Relaxed structures: Nb6BiSb

In Nb6BiSb, one Sb atom in 4 was replaced by Si, In or Sn. All runs used one cell of 32 atoms, in which the atoms and the lattice relaxed.

Si substituting for Sb in Nb6BiSb (Pm-3), 1 in 4, relaxed in r2SCAN (VASP):
{"group": "Im-3", "cell": {"a": 10.592}, "sites": [["Bi", "8c", 0.25, 0.25, 0.25], ["Nb", "24g", 0, 0.1215, 0.2438], ["Nb", "24g", 0, 0.3767, 0.25], ["Sb", "6b", 0, 0, 0.5], ["Si", "2a", 0, 0, 0]]}

Si substituting for Sb in Nb6BiSb (Pm-3), 1 in 4, relaxed in PBEsol (VASP):
{"group": "Im-3", "cell": {"a": 10.504}, "sites": [["Bi", "8c", 0.25, 0.25, 0.25], ["Nb", "24g", 0, 0.1218, 0.2439], ["Nb", "24g", 0, 0.3764, 0.25], ["Sb", "6b", 0, 0, 0.5], ["Si", "2a", 0, 0, 0]]}

In substituting for Sb in Nb6BiSb (Pm-3), 1 in 4, relaxed in r2SCAN (VASP):
{"group": "Im-3", "cell": {"a": 10.642}, "sites": [["Bi", "8c", 0.25, 0.25, 0.25], ["In", "2a", 0, 0, 0], ["Nb", "24g", 0, 0.1228, 0.2513], ["Nb", "24g", 0, 0.3766, 0.2497], ["Sb", "6b", 0, 0, 0.5]]}

In substituting for Sb in Nb6BiSb (Pm-3), 1 in 4, relaxed in PBEsol (VASP):
{"group": "Im-3", "cell": {"a": 10.552}, "sites": [["Bi", "8c", 0.25, 0.25, 0.25], ["In", "2a", 0, 0, 0], ["Nb", "24g", 0, 0.123, 0.2513], ["Nb", "24g", 0, 0.3763, 0.2496], ["Sb", "6b", 0, 0, 0.5]]}

Sn substituting for Sb in Nb6BiSb (Pm-3), 1 in 4, relaxed in r2SCAN (VASP):
{"group": "Im-3", "cell": {"a": 10.638}, "sites": [["Bi", "8c", 0.25, 0.25, 0.25], ["Nb", "24g", 0, 0.123, 0.2505], ["Nb", "24g", 0, 0.3768, 0.2503], ["Sb", "6b", 0, 0, 0.5], ["Sn", "2a", 0, 0, 0]]}
